Crystal record: MgZnSn2O6 (Pm)

This crystal was derived from ZnSiO3 (R3m; itself made from Al2O3 by substitution) by replacing Si by Sn, then making a 1 + 1 superlattice of Zn and Mg (10-10) planes (on the ordered crystal's own axes).

PBEsol: plane-wave DFT (VASP), gave the structure
mBJ: DFT with a model potential (VASP), at the PBEsol geometry
SevenNet-0+D3(BJ): machine-learned potential, relaxed for itself
PBE: plane-wave DFT (GPAW), at the PBEsol geometry

Computing times, on virtual CPUs of a shared server
Method | k-points | One run
PBEsol (VASP) | 7×5×4 | not given
PBE (GPAW) | 7×5×4 | 4.5 min on 2 CPUs
mBJ (VASP) | 7×5×4 | not given
SevenNet-0+D3(BJ) | n/a | under 1 s on 1 CPU
One run is the wall time to compute the 10-atom cell from scratch, at fixed geometry with those k-points, plus any analysis of its bands, orbitals and charges, which differs between methods.

The crystal is monoclinic (Pm). Its primitive cell in POSCAR format:
MgZnSn2O6
1.0
-3.4188 0 0
0 -0.0019 -5.9054
0 -5.848 1.9666
O Sn Mg Zn
6 2 1 1
Direct
0 0.0499 0.1448
0.5 0.5471 0.143
0 0.5768 0.7245
0.5 0.0703 0.72
0 0.8101 0.431
0.5 0.3131 0.4398
0 0.1781 0.5346
0.5 0.6787 0.5358
0 0.6898 0.0745
0.5 0.192 0.07

Mg has 5 O at 2.01 to 2.09 Å; Zn has 5 O at 2.00 to 2.16 Å; Sn has 7 O at 2.05 to 2.30 Å.

At 0 K, SevenNet-0+D3(BJ) finds no imaginary vibration in a supercell of 20 atoms.

Property | Method and value
Band gap (eV) | PBEsol gives 0.43, mBJ gives 1.69, PBE gives 0.53
Formation energy (eV/atom) | PBEsol gives −1.749, SevenNet-0+D3(BJ) gives −1.784
Volume per atom (Å³) | PBEsol gives 11.81, SevenNet-0+D3(BJ) gives 11.97
Bulk modulus (GPa) | SevenNet-0+D3(BJ) gives 156
Harmonic-mean electron mass (m_e) | PBEsol gives 0.160
Harmonic-mean hole mass (m_e) | PBEsol gives 2.48

In PBEsol the gap is indirect; the valence edge is mainly O p and Zn d; the conduction edge is mainly Sn s and O s.